Computed properties of Ta3Nb2 (C2/m)

The starting structure is that of Ta (Im-3m), with 2/5 of the Ta replaced by Nb in one ordered arrangement.

The geometry is from LDA (GPAW, 450 eV cutoff) under symmetry constraints. Values from the machine-learned potential MACE-MPA-0 follow a separate relaxation.

Computing times, on virtual CPUs of a shared server
Method | k-points | One run
LDA (GPAW) | 11×11×11 | 3.2 min on 8 CPUs
r2SCAN+rVV10 (VASP) | 11×11×11 | not given
MACE-MPA-0 | n/a | under 1 s on 1 CPU
One run is the wall time to compute the 5-atom cell from scratch, at fixed geometry with those k-points, plus any analysis of its bands, orbitals and charges, which differs between methods.

The density of states is a broadened average over interpolated bands, and can be 20% or more from the value at the Fermi level itself.

data_Ta3Nb2
_symmetry_space_group_name_H-M 'C2/m'
_symmetry_Int_Tables_number 12
_cell_length_a 10.245
_cell_length_b 3.247
_cell_length_c 7.255
_cell_angle_alpha 90
_cell_angle_beta 134.84
_cell_angle_gamma 90
loop_
_atom_site_label
_atom_site_fract_x
_atom_site_fract_y
_atom_site_fract_z
Nb1 0.2025 0 0.6004
Ta1 0.3986 0 0.203
Ta2 0 0 0

At 0 K, MACE-MPA-0 finds no imaginary vibration in a supercell of 80 atoms.

Property | Method and value
Formation energy (eV/atom) | LDA gives −0.005, MACE-MPA-0 gives −0.006
Volume per atom (Å³) | LDA gives 17.12, MACE-MPA-0 gives 18.32
Bulk modulus (GPa) | MACE-MPA-0 gives 182
Density of states at E_F (states/eV per atom) | LDA gives 1.33

It has no band gap in LDA, and the states at the Fermi level are mainly Ta d and Nb d.